Orthorhombic TlCrVO5 from first principles

The starting structure is that of NaV2O5 (Pmn21), with the V on one of its sites replaced by Cr, and Na replaced by Tl.

Method
VASP relaxed the atoms and the lattice in PBE+U, with PBE PAW potentials (O, V_pv, Cr_pv, Tl_d), a 520 eV cutoff, Gaussian smearing of 0.05 eV, U = 3.25 eV on V d, U = 3.7 eV on Cr d and 6×4×2 k-points along the computed cell's own vectors. r2SCAN was run once at that geometry, with no U, from the same starting spins. Its potential for Cr has the 3p shell in the core. The spins are collinear and spin–orbit coupling is left out, so no moment has an orbital part. An atom's moment is the part within a sphere round it, so the atoms' moments needn't add up to the cell's. In a test, such moments on V to Ni lay typically 0.2 to 0.4 μB from measured ordered moments. In a test, a search of spin orders like the one below ended with antiparallel spins for three in four known antiferromagnets, and with parallel ones for seven in eight ferromagnets.

Computing times, on virtual CPUs of a shared server
Method | k-points | Work | Runs | Total CPU time
PBE+U (VASP) | 6×4×2 | 1 cell of 16 atoms, relaxed | 11 | 3.5 h
r2SCAN (VASP) | 6×4×2 | 1 cell of 16 atoms, fixed geometry | 1 | 51 min
A total includes any relaxation, mostly from another method's geometry, and further runs for band edges, spin states, other properties or references, whose cells and meshes can differ.

The atoms moved far, or the cell changed much in shape, as it relaxed. So its bonds may not be those of the starting structure. The PBE+U formation energy is against the pure elements, each relaxed by the same method but with no U on V or Cr. It includes the fitted corrections of Wang et al. (2021) that the Materials Project uses: −0.687 eV for each O, −1.700 eV for each V and −1.999 eV for each Cr. In a test on known compounds, such values lay typically 0.05 eV per atom from measured enthalpies, and over 0.18 in one case of ten. It doesn't show whether the crystal is stable against other compounds.

Results
Net spin moment of the 16-atom cell: PBE+U gives 4.00 μB, r2SCAN gives 4.00 μB
Formation energy: PBE+U gives −1.949 eV/atom
Volume: PBE+U gives 18.45 Å³ per atom

In PBE+U the state given has parallel spins, and a gap at the computed k-points. Its spins started with sizes of 3 μB on V and 4 μB on Cr. The crystal was first relaxed from a start with parallel spins, and one other pattern of signs was then tried at that geometry. The first state is the one given. The other had antiparallel spins that cancel, and lay 6 meV per atom of Cr above it. So small a difference leaves the true order open. The relaxation kept the symmetry of the atoms and their starting spins. Any distortions of under 0.02 Å were then averaged out.

Structure
The crystal is orthorhombic, Pmn21 (No. 31), with a = 3.856 Å, b = 7.198 Å, c = 10.638 Å. These and the sites are of the conventional cell, and the computed one has 16 atoms.

Element | Site | Position | Spin moment in PBE+U (μB) | Spin moment in r2SCAN (μB)
O | 2a | 0, 0.4997, 0.9943 | −0.07 | −0.09
O | 2a | 0, 0.5061, 0.3088 | −0.05 | −0.04
O | 2a | 0, 0.5718, 0.6789 | 0.00 | 0.02
O | 2a | 0, 0.2124, 0.8152 | −0.01 | −0.02
O | 2a | 0, 0.1512, 0.1447 | −0.10 | −0.07
V | 2a | 0, 0.4390, 0.8331 | 0.12 | 0.19
Cr | 2a | 0, 0.3883, 0.1510 | 2.08 | 1.94
Tl | 2a | 0, 0.0533, 0.5735 | 0.00 | 0.00